Relaxed structures: TaMoC2

In TaMoC2, every Mo atom was replaced by Nb or W. Each began in the structure of TaMoC2, and the atoms and the lattice relaxed within its symmetry.

TaMoC2 (Imm2), relaxed in PBE (CP2K):
{"group": "Imm2", "cell": {"a": 2.963, "b": 5.711, "c": 5.164}, "sites": [["C", "4d", 0, 0.2429, 0.6663], ["Mo", "2b", 0, 0.5, 0.0033], ["Ta", "2a", 0, 0, 0.9975]]}

TaNbC2 (Imm2), relaxed in PBEsol (GPAW):
{"group": "Imm2", "cell": {"a": 3.023, "b": 5.715, "c": 5.239}, "sites": [["C", "4d", 0, 0.2502, 0.6667], ["Nb", "2b", 0, 0.5, 0.0008], ["Ta", "2a", 0, 0, 0.9992]]}

TaNbC2 (Imm2), relaxed in r2SCAN (VASP):
{"group": "Imm2", "cell": {"a": 3.053, "b": 5.727, "c": 5.291}, "sites": [["C", "4d", 0, 0.2515, 0.6667], ["Nb", "2b", 0, 0.5, 0.002], ["Ta", "2a", 0, 0, 0.998]]}

TaWC2 (Imm2), relaxed in PBEsol (GPAW):
{"group": "Imm2", "cell": {"a": 2.948, "b": 5.706, "c": 5.129}, "sites": [["C", "4d", 0, 0.2416, 0.6662], ["Ta", "2a", 0, 0, 0.9998], ["W", "2b", 0, 0.5, 0.001]]}

TaWC2 (Imm2), relaxed in PBE (CP2K):
{"group": "Imm2", "cell": {"a": 2.963, "b": 5.719, "c": 5.155}, "sites": [["C", "4d", 0, 0.2418, 0.6663], ["Ta", "2a", 0, 0, 0.9995], ["W", "2b", 0, 0.5, 0.0013]]}

TaNbC2 (Imm2), held on the lattice of TaMoC2, relaxed in PBEsol (GPAW):
{"group": "Imm2", "cell": {"a": 2.942, "b": 5.689, "c": 5.127}, "sites": [["C", "4d", 0, 0.25, 0.667], ["Nb", "2b", 0, 0.5, 0.0003], ["Ta", "2a", 0, 0, 0.9992]]}

TaNbC2 (Imm2), held on the lattice of TaMoC2, relaxed in PBE (CP2K):
{"group": "Imm2", "cell": {"a": 2.963, "b": 5.711, "c": 5.164}, "sites": [["C", "4d", 0, 0.2512, 0.667], ["Nb", "2b", 0, 0.5, 0.0008], ["Ta", "2a", 0, 0, 0.9986]]}
